Relaxed structures: Al2CO

One point defect at a time was put into Al2CO: H interstitial; He interstitial. The perfect cell has 32 atoms. Its lattice was held, and the atoms relaxed.

A neutral H interstitial in Al2CO (I-42d), 32-atom cell, spin-polarized, relaxed in r2SCAN (VASP):
33
Lattice="4.4071 -4.4071 0 -4.4071 -4.4071 0 0 4.4071 -9.17" pbc="T T T"
O -2.213 -2.205 -9.137
C -0.016 0.018 -9.13
Al -1.045 -3.31 -7.999
Al -3.361 -1.083 -7.988
Al 1.045 -1.087 -7.994
Al -1.077 1.12 -7.993
C -0.013 -2.189 -6.856
O 2.191 0.025 -6.863
C -0.032 2.236 -6.856
O -2.221 0.023 -6.838
Al 1.094 -3.221 -5.701
Al -1.135 -1.136 -5.73
Al 3.276 -1.115 -5.715
Al 1.076 1.178 -5.724
C -2.24 -2.178 -4.562
O -0.046 0.039 -4.567
O -0.029 -4.367 -4.534
C 2.168 -2.138 -4.534
Al 0.974 -1.108 -3.451
Al 1.132 -5.47 -3.417
Al 3.225 -3.276 -3.421
Al -1.125 -3.195 -3.437
H -1.619 -5.031 -3.07
O 0.006 -6.607 -2.259
C -2.18 -4.468 -2.302
C 2.188 -4.38 -2.269
O -0.04 -2.188 -2.251
Al -3.294 -3.336 -1.15
Al 1.09 -3.351 -1.103
Al -1.126 -1.014 -1.104
Al -1.089 -5.512 -1.028
C -4.376 -4.389 -0.001
O -2.207 -2.205 -0.026

A neutral H interstitial in Al2CO (I-42d), 32-atom cell, spin-polarized, relaxed in PBEsol (GPAW):
33
Lattice="4.4271 -4.4271 0 -4.4271 -4.4271 0 0 4.4271 -9.2238" pbc="T T T"
O -2.224 -2.215 -9.187
C -0.014 0.02 -9.18
Al -1.049 -3.324 -8.046
Al -3.374 -1.086 -8.033
Al 1.054 -1.093 -8.042
Al -1.084 1.128 -8.039
C -0.011 -2.198 -6.895
O -2.231 0.027 -6.878
O 2.201 0.028 -6.905
C -0.033 2.25 -6.894
Al -1.141 -1.137 -5.766
Al 1.082 1.183 -5.76
Al 1.1 -3.236 -5.732
Al 3.291 -1.113 -5.747
O -0.029 -4.384 -4.562
C -2.25 -2.185 -4.589
C 2.175 -2.139 -4.557
O -0.052 0.046 -4.599
Al -1.133 -3.213 -3.456
Al 0.966 -1.105 -3.47
Al 1.135 -5.494 -3.436
Al 3.238 -3.287 -3.44
H -1.626 -5.103 -3.09
O 0.009 -6.639 -2.274
C -2.181 -4.496 -2.323
C 2.198 -4.397 -2.282
O -0.041 -2.198 -2.259
Al -3.304 -3.358 -1.163
Al 1.094 -3.361 -1.11
Al -1.132 -1.019 -1.111
Al -1.089 -5.537 -1.033
C -4.394 -4.408 -0.001
O -2.218 -2.216 -0.027

A neutral He interstitial in Al2CO (I-42d), 32-atom cell, relaxed in r2SCAN (VASP):
33
Lattice="4.4071 -4.4071 0 -4.4071 -4.4071 0 0 4.4071 -9.17" pbc="T T T"
O 2.204 -2.204 -9.156
C 0 -4.407 -9.126
O -2.204 -2.204 -9.148
Al -1.07 -3.294 -8.008
Al -3.337 -1.113 -8.008
Al 1.05 -1.102 -8.035
Al -1.05 1.102 -8.035
C -0.009 -2.189 -6.88
O -2.205 -0.001 -6.88
O 2.205 0.001 -6.88
C 0.009 2.189 -6.88
Al 1.11 -3.247 -5.765
Al 3.297 -1.16 -5.765
Al -1.101 -1.144 -5.722
Al 1.101 1.144 -5.722
O 0 -4.407 -4.615
C -2.204 -2.204 -4.573
C 2.204 -2.204 -4.616
O 0 0 -4.586
Al 1.15 -5.438 -3.479
Al -1.15 -3.376 -3.479
Al 3.278 -3.263 -3.444
Al 1.129 -1.144 -3.444
O 0.032 -6.614 -2.295
C -2.211 -4.484 -2.298
C 2.211 -4.33 -2.298
O -0.032 -2.201 -2.295
He -2.204 -2.204 -2.133
Al -1.086 -5.494 -1.153
Al 1.086 -3.32 -1.153
Al -3.309 -3.424 -1.127
Al -1.098 -0.983 -1.127
C 0 -4.407 -0.014

A neutral He interstitial in Al2CO (I-42d), 32-atom cell, relaxed in PBEsol (GPAW):
33
Lattice="4.4271 -4.4271 0 -4.4271 -4.4271 0 0 4.4271 -9.2238" pbc="T T T"
C 0 -4.427 -9.172
O -2.214 -2.214 -9.202
O 2.214 -2.214 -9.216
Al -1.078 -3.307 -8.052
Al -3.349 -1.12 -8.052
Al 1.057 -1.106 -8.084
Al -1.057 1.106 -8.084
C -0.008 -2.196 -6.92
O -2.214 -0.001 -6.92
O 2.214 0.001 -6.92
C 0.008 2.196 -6.92
Al 1.116 -3.262 -5.8
Al 3.311 -1.165 -5.8
Al -1.107 -1.146 -5.753
Al 1.107 1.146 -5.753
O 0 -4.427 -4.648
C -2.214 -2.214 -4.598
C 2.214 -2.214 -4.642
O 0 0 -4.61
Al 1.154 -5.459 -3.5
Al -1.154 -3.395 -3.5
Al 3.298 -3.276 -3.464
Al 1.129 -1.151 -3.464
O 0.037 -6.644 -2.308
C -2.223 -4.506 -2.31
C 2.223 -4.348 -2.31
O -0.037 -2.21 -2.308
He -2.214 -2.214 -2.161
Al -1.089 -5.524 -1.161
Al 1.089 -3.33 -1.161
Al -3.324 -3.442 -1.13
Al -1.103 -0.985 -1.13
C 0 -4.427 -0.016
